Computed properties of Ni9CuAg2 (C2/m)

Ni9CuAg2 was built from Ni3Cu (R-3m) by replacing 66.7% of the Cu by Ag in an ordered pattern.

Structure relaxed by r2SCAN in a DFT program. Relaxed separately: PBEsol and the machine-learned potential MACE-MPA-0.

Computing times, on virtual CPUs of a shared AMD EPYC server
Method | k-points | One run
r2SCAN | 8×8×4 | 4.6 min on 2 CPUs
PBEsol | 8×8×4 | 1.8 min on 2 CPUs
HSEsol | 8×8×4 | 2.5 min on 16 CPUs
MACE-MPA-0 | n/a | under 1 s on 1 CPU
PBEsol+DMFT (w2dynamics) | 8×8×4 | not given
One run is the wall time to compute the 12-atom cell from scratch, at fixed geometry with those k-points, plus any analysis of its bands, orbitals and charges, which differs between methods. DMFT's k-points and times are for primitive cells, which can have fewer atoms, and one run covers its bands and all the iterations of its loop.

r2SCAN tends to overstate a metal's moments. Bulk Ni9CuAg2 was computed with parallel spins. At its relaxed geometry under PBEsol, one antiparallel start ends within 15 meV per magnetic atom, so the true order is left open.

The crystal is monoclinic (C2/m). Its primitive cell in extended XYZ format, in Å:
12
Lattice="-3.8345 -2.2139 -0.0001 3.8343 -2.2134 0 1.2783 0.738 8.3149" pbc="T T T"
Ni -0.004 -4.421 0
Ni 1.282 -2.22 0
Ni -1.278 -2.214 0
Ni 0.022 -0.012 6.376
Ni 1.279 -2.188 6.376
Ni -1.299 -2.226 6.379
Ni 0.021 -1.463 1.936
Ni -2.557 -1.501 1.939
Ni 2.534 -1.463 1.939
Ag 0 -2.951 4.157
Ag -1.278 -0.738 4.157
Cu 1.278 -0.738 4.157

Property | r2SCAN | PBEsol | MACE-MPA-0
Formation energy (eV/atom) | 0.165 | 0.146 | 0.149
Spin moment per atom (μB) | 0.52 | 0.42 | n/a
Volume per atom (Å³) | 11.76 | 11.55 | 12.22
Bulk modulus (GPa) | n/a | 195 | 175

It has no band gap in r2SCAN, and the states at the Fermi level are mainly Ni d. The force field EAM disagrees on the bulk modulus, giving 123 GPa. Dynamical mean-field theory (PBEsol+DMFT in w2dynamics; U = 8.5 eV and J = 0.93 eV on Ni d) describes the paramagnet at 600 K. Such results depend on U and J. The paramagnet is a Fermi liquid. It has a mass enhancement of 2.5 and no large unscreened d moment.

At 0 K, r2SCAN finds no imaginary vibration at the zone centre. In r2SCAN it is unstable against its elements.